Crystal record: TiWCo4 (P-6m2)

The starting structure is that of NbCo2 (P6_3/mmc), with Nb replaced by equal parts of Ti and W in one ordered arrangement.

Method
PBE: plane-wave DFT (GPAW), gave the structure
MACE-MPA-0: machine-learned potential, relaxed for itself
LDA: plane-wave DFT (Quantum ESPRESSO), at the PBE geometry

Computing times, on virtual CPUs of a shared server
Method | k-points | One run
PBE (GPAW) | 8×8×5 | 6.7 min on 8 CPUs
LDA (Quantum ESPRESSO) | 8×8×5 | not given
MACE-MPA-0 | n/a | under 1 s on 1 CPU
One run is the wall time to compute the 12-atom cell from scratch, at fixed geometry with those k-points, plus any analysis of its bands, orbitals and charges, which differs between methods.

The density of states is a broadened average over interpolated bands, and can be 20% or more from the value at the Fermi level itself. The spins were started parallel, and another order may lie lower. The k-mesh alone can make changes of about 3% in the density of states, so its trend here is hardly resolved.

Structure
{"space_group": "P-6m2 (No. 187)", "abc_angstrom": [4.711, 4.711, 7.614], "angles": [90, 90, 120], "sites": [["Ti", "2h", 0.3333, 0.6667, 0.31], ["Co", "2i", 0.6667, 0.3333, 0.2523], ["Co", "3j", 0.0047, 0.5023, 0], ["Co", "3k", 0.3257, 0.1628, 0.5], ["W", "2g", 0, 0, 0.1781]]}

Properties
Property | PBE | MACE-MPA-0 | LDA
Formation energy (eV/atom) | −0.131 | −0.146 | n/a
Spin moment per atom (μB) | 0.36 | n/a | 0.30
Volume per atom (Å³) | 12.19 | 12.27 | n/a
Bulk modulus (GPa) | n/a | 197 | n/a
Density of states within 0.4 eV of E_F (states/eV per atom) | 1.49 | n/a | 1.51

It has no band gap in PBE, and the states at the Fermi level are mainly Co d. In Quantum ESPRESSO, PBE gives a spin moment per atom of 0.44 μB.

Stability
At 0 K, MACE-MPA-0 finds no imaginary vibration in a supercell of 48 atoms.